Trigonal Sr2TiVTe6 from first principles

The starting structure is that of BaTiS3 (P6_3/mmc), with S replaced by Te and Ba replaced by Sr and half of the Ti replaced by V in one ordered arrangement.

The geometry is from PBEsol (VASP, 500 eV cutoff) under symmetry constraints. Single-point runs followed with r2SCAN (GPAW). Values from the machine-learned potential MACE-MPA-0 follow a separate relaxation.

Computing times, on virtual CPUs of a shared server
Method | k-points | One run
PBEsol (VASP) | 5×5×6 | not given
r2SCAN (GPAW) | 5×5×6 | 21 min on 8 CPUs
MACE-MPA-0 | n/a | under 1 s on 1 CPU
One run is the wall time to compute the 10-atom cell from scratch, at fixed geometry with those k-points, plus any analysis of its bands, orbitals and charges, which differs between methods.

A machine-learned potential finds that this structure, once disturbed, distorts and gains at least 62 meV per atom. The density of states is a broadened average over interpolated bands, and can be 20% or more from the value at the Fermi level itself. The spins were started parallel, and another order may lie lower.

Property | Method and value
Formation energy (eV/atom) | PBEsol gives −0.812, MACE-MPA-0 gives −0.859
Spin moment per atom (μB) | PBEsol gives 0.10, r2SCAN gives 0.16
Volume per atom (Å³) | PBEsol gives 28.82, MACE-MPA-0 gives 30.92
Density of states at E_F (states/eV per atom) | PBEsol gives 0.78, r2SCAN gives 0.83

It has no band gap in PBEsol, and the states at the Fermi level are mainly Te p and V d.

At 0 K, MACE-MPA-0 finds it unstable against strain.

Trigonal, P-3m1 (No. 164), with a = 7.447 Å, c = 5.999 Å
Ti 1b (0, 0, 1/2)
V 1a (0, 0, 0)
Sr 2d (2/3, 1/3, 0.251)
Te 6i (0.1762, 0.3524, 0.244)